Relaxed structures: PbCdS2

Hydrostatic pressure was applied to PbCdS2. The atoms and the lattice relaxed at each pressure.

PbCdS2 (P3m1), at 1.5 GPa, relaxed in PBE (ABINIT):
{"group": "P3m1", "cell": {"a": 4.2, "c": 7.754}, "sites": [["Cd", "1a", 0, 0, 0.5028], ["Pb", "1c", "2/3", "1/3", 0.0095], ["S", "1a", 0, 0, 0.8378], ["S", "1c", "2/3", "1/3", 0.4038]]}

PbCdS2 (P3m1), at 3 GPa, relaxed in PBE (ABINIT):
{"group": "P3m1", "cell": {"a": 4.144, "c": 7.713}, "sites": [["Cd", "1a", 0, 0, 0.5037], ["Pb", "1c", "2/3", "1/3", 0.0118], ["S", "1a", 0, 0, 0.8365], ["S", "1c", "2/3", "1/3", 0.402]]}

PbCdS2 (P3m1), at 4.5 GPa, relaxed in PBE (ABINIT):
{"group": "P3m1", "cell": {"a": 4.091, "c": 7.689}, "sites": [["Cd", "1a", 0, 0, 0.5049], ["Pb", "1c", "2/3", "1/3", 0.0138], ["S", "1a", 0, 0, 0.8353], ["S", "1c", "2/3", "1/3", 0.4001]]}
